Tetragonal Pt2Zr2O from first principles

Pt2Zr2O was derived from Hf2Zr2O (P4/mmm) by replacing Hf by Pt.

The geometry is from r2SCAN (VASP, 520 eV cutoff) under symmetry constraints. Single-point runs followed with the hybrid HSE06 (VASP). Values from PBEsol (VASP) and the machine-learned potential SevenNet-0 follow a separate relaxation.

Computing times, on virtual CPUs of a shared Intel Xeon server
Method | k-points | One run
r2SCAN (VASP) | 8×8×8 | 2 min on 1 CPU
PBEsol (VASP) | 8×8×8 | 48 s on 1 CPU
SCAN (VASP) | 8×8×8 | 5.3 min on 1 CPU
HSE06 (VASP) | 8×8×8 | 18 min on 16 CPUs
SevenNet-0 | n/a | under 1 s on 1 CPU
One run is the wall time to compute the 5-atom cell from scratch, at fixed geometry with those k-points, plus any analysis of its bands, orbitals and charges, which differs between methods. HSE06 (VASP) takes its exact exchange from every second k-point along each axis.

A machine-learned potential finds that this structure, once disturbed, distorts and gains at least 36 meV per atom. HSE06 tends to make a metal's bands too wide and its moments too large, so a GGA is often nearer to measurement. The density of states is a broadened average over interpolated bands, and can be 20% or more from the value at the Fermi level itself.

The crystal is tetragonal (P4/mmm). Its primitive cell in extended XYZ format, in Å:
5
Lattice="4.3009 0 0 0 4.3009 0 0 0 4.3107" pbc="T T T"
O 0 0 2.155
Zr 0 2.15 2.155
Zr 2.15 0 2.155
Pt 0 0 0
Pt 2.15 2.15 0

Property | r2SCAN | HSE06 | PBEsol | SevenNet-0
Formation energy (eV/atom) | −1.281 | n/a | −1.232 | −1.091
Volume per atom (Å³) | 15.95 | n/a | 15.58 | 15.34
Bulk modulus (GPa) | 193 | n/a | 199 | 286
Density of states at E_F (states/eV per atom) | 0.66 | 0.48 | 0.69 | n/a
Shear modulus (GPa) | 36 | n/a | 57 | 107
Debye temperature from elasticity (K) | 229 | n/a | 287 | 390

It has no band gap in r2SCAN, and the states at the Fermi level are mainly Zr d and Pt d. It has none in HSE06 either.

At 0 K, SevenNet-0 finds it unstable, with imaginary vibration at the zone centre (down to 287i cm⁻¹).